Tetragonal CsClF from first principles

The starting structure is a calculated one from the Open Quantum Materials Database.

How was it computed?
Structure relaxed by r2SCAN in our DFT code. Also run on that structure: the hybrid HSE06 (our DFT code) and PBEsol+SOC (VASP). Relaxed separately: PBEsol (our DFT code).

Computing times, on virtual CPUs of a shared AMD EPYC server
Method | k-points | One run
r2SCAN (our DFT code) | 6×6×6 | 28 s on 1 CPU
PBEsol (our DFT code) | 6×6×6 | 16 s on 1 CPU
PBEsol+SOC (VASP) | 6×6×6 | not given
TPSS (VASP) | 6×6×6 | not given
DD-r2SCANH (VASP) | 4×4×4 | not given
HSE06 (our DFT code) | 4×4×4 | 48 s on 1 CPU
HSE06+BSE (VASP) | 6×6×6 | not given
One run is the wall time to compute the 6-atom cell from scratch, at fixed geometry with those k-points, plus any analysis of its bands, orbitals and charges, which differs between methods. One run of DD-r2SCANH (VASP) leaves out the run for its permittivity. The time of a method with +BSE in its name includes its semilocal bands and screening, but not the run whose gap it borrows.

What does the calculation predict?
Property | Method and value
Band gap (eV) | r2SCAN gives 3.54, HSE06 gives 4.75, PBEsol gives 3.19, PBEsol+SOC gives 3.12
Formation energy (eV/atom) | r2SCAN gives −2.011, PBEsol gives −1.888
Volume per atom (Å³) | r2SCAN gives 28.74, PBEsol gives 27.85
Mean static permittivity | r2SCAN gives 9.3, PBEsol gives 10.0
Bulk modulus (GPa) | PBEsol gives 20
Harmonic-mean electron mass (m_e) | r2SCAN gives 2.509, PBEsol gives 2.072
Mean electronic permittivity | r2SCAN gives 2.63, PBEsol gives 2.82

In r2SCAN the gap is nearly direct; the valence edge is mainly Cl p; the conduction edge is mainly Cl p. The hybrid DD-r2SCANH in the program VASP disagrees on the band gap, giving 6.97 eV. EV93 in the program VASP disagrees on the harmonic-mean electron mass, giving 3.246 m_e. Excitons were added by the Bethe-Salpeter equation (HSE06+BSE, in VASP), on r2SCAN bands moved rigidly to the gap of HSE06. In tests, such excitons' binding energies lay 10 to 90% above those of published calculations. The ions are held still. In a polar crystal their screening weakens the real binding, at times severalfold if it is well under 1 eV. HSE06's gap is often 1 to 3 eV too narrow in a wide-gap crystal, and about 1 eV in a thin film, which puts the excitons too low by as much, and an index up to 15% too high. In HSE06+BSE, the lowest direct exciton's binding energy is 3.36 eV and the lowest bright exciton's energy is 3.80 eV. The binding energy counts from the smallest direct gap, and that exciton is dark or weak.

What is known of its stability?
At 0 K, r2SCAN finds no imaginary vibration at the zone centre, though the machine-learned potential SevenNet-0 finds it unstable, with imaginary vibration in a supercell of 24 atoms (down to 44i cm⁻¹).

Where are the atoms?
{"space_group": "I4/mmm (No. 139)", "abc_angstrom": [4.257, 4.257, 19.036], "angles": [90, 90, 90], "sites": [["F", "4e", 0, 0, 0.3185], ["Cl", "4e", 0, 0, 0.4448], ["Cs", "4e", 0, 0, 0.1649]]}

Cs has 5 F at 2.92 to 3.03 Å.